Orthorhombic Cs2Li3CoO4 from first principles

The starting structure is that of Rb2Li3GaO4 (Ibam), with Ga replaced by Co, and Rb replaced by Cs.

Method
VASP relaxed the atoms and the lattice in PBE+U, with PBE PAW potentials (Li_sv, O, Co, Cs_sv), a 520 eV cutoff, Gaussian smearing of 0.05 eV, U = 3.32 eV on Co d and 5×5×5 k-points along the computed cell's own vectors. r2SCAN was run once at that geometry, with no U, from the same starting spins. The spins are collinear and spin–orbit coupling is left out, so no moment has an orbital part. An atom's moment is the part within a sphere round it, so the atoms' moments needn't add up to the cell's. In a test, such moments on V to Ni lay typically 0.2 to 0.4 μB from measured ordered moments. In a test, a search of spin orders like the one below ended with antiparallel spins for three in four known antiferromagnets, and with parallel ones for seven in eight ferromagnets.

Computing times, on virtual CPUs of a shared Intel Xeon server
Method | k-points | Work | Runs | Total CPU time
PBE+U (VASP) | 5×5×5 | 1 cell of 20 atoms, relaxed | 12 | 5.4 h
r2SCAN (VASP) | 5×5×5 | 1 cell of 20 atoms, fixed geometry | 1 | 86 min
A total includes any relaxation, mostly from another method's geometry, and further runs for band edges, spin states, other properties or references, whose cells and meshes can differ.

The PBE+U formation energy is against the pure elements, each relaxed by the same method but with no U on Co. It includes the fitted corrections of Wang et al. (2021) that the Materials Project uses: −0.687 eV for each O and −1.638 eV for each Co. In a test on known compounds, such values lay typically 0.05 eV per atom from measured enthalpies, and over 0.18 in one case of ten. It doesn't show whether the crystal is stable against other compounds.

Structure
The crystal is orthorhombic (Ibam). Its 20-atom cell in fractional coordinates:
a, b, c = 8.2, 8.2, 8.2 Å; α, β, γ = 143.76°, 103.42°, 87.78°
Li 0.493 0.25 0.243
Li 0.507 0.75 0.757
Li 0.007 0.25 0.757
Li 0.993 0.75 0.243
Li 0.25 0.25 0
Li 0.75 0.75 0
O 0.439 0.5853 0.3838
O 0.561 0.4147 0.6162
O 0.2015 0.0553 0.6162
O 0.2985 0.9147 0.8538
O 0.7985 0.9447 0.3838
O 0.7015 0.0853 0.1462
O 0.061 0.4447 0.1462
O 0.939 0.5553 0.8538
Co 0.25 0.75 0.5
Co 0.75 0.25 0.5
Cs 0.1262 0.2447 0.3709
Cs 0.8738 0.7553 0.6291
Cs 0.6262 0.2553 0.8815
Cs 0.3738 0.7447 0.1185

Spin moments in μB, in the same order of atoms:
PBE+U: 0.00 0.00 0.00 0.00 0.00 0.00 0.20 −0.20 0.20 0.20 −0.20 −0.20 0.20 −0.20 2.93 −2.93 0.00 0.00 0.00 0.00
r2SCAN: 0.00 0.00 0.00 0.00 0.00 0.00 0.22 −0.22 0.22 0.22 −0.22 −0.22 0.22 −0.22 2.88 −2.88 0.00 0.00 0.00 0.00

Results
Net spin moment of the 20-atom cell: PBE+U gives 0.00 μB, r2SCAN gives 0.00 μB
Formation energy: PBE+U gives −1.776 eV/atom
Volume: PBE+U gives 15.31 Å³ per atom

In PBE+U the state given has antiparallel spins that cancel, and a gap at the computed k-points. Its spins started with sizes of 4 μB on Co. The crystal was first relaxed from a start with parallel spins, and one other pattern of signs was then tried at that geometry. That lay 1 meV per atom of Co below the first state, so it was relaxed in its turn and is the one given. The first had parallel spins, with a net moment of 8.00 μB for this cell. So small a difference leaves the true order open. The same was done from low starting moments on Co, which ended 22 meV per atom higher, with up to 1.8 μB on Co. The relaxation kept the symmetry of the atoms and their starting spins. Any distortions of under 0.02 Å were then averaged out.